Relaxed structures: Cd5Zn3SSe7

In Cd5Zn3SSe7, every Cd atom was replaced by Mg or Hg. Each began in the structure of Cd5Zn3SSe7, and the atoms and the lattice relaxed within its symmetry.

Mg5Zn3SSe7 (R3m), held on the lattice of Cd5Zn3SSe7, relaxed in PBEsol (VASP):
{"group": "R3m", "cell": {"a": 4.152, "c": 82.159}, "sites": [["Mg", "3a", 0, 0, 0.0031], ["Mg", "3a", 0, 0, 0.2494], ["Mg", "3a", 0, 0, 0.3763], ["Mg", "3a", 0, 0, 0.6262], ["Mg", "3a", 0, 0, 0.8725], ["S", "3a", 0, 0, 0.0334], ["Se", "3a", 0, 0, 0.1546], ["Se", "3a", 0, 0, 0.2812], ["Se", "3a", 0, 0, 0.4083], ["Se", "3a", 0, 0, 0.5277], ["Se", "3a", 0, 0, 0.6581], ["Se", "3a", 0, 0, 0.7815], ["Se", "3a", 0, 0, 0.9044], ["Zn", "3a", 0, 0, 0.1244], ["Zn", "3a", 0, 0, 0.4975], ["Zn", "3a", 0, 0, 0.7513]]}
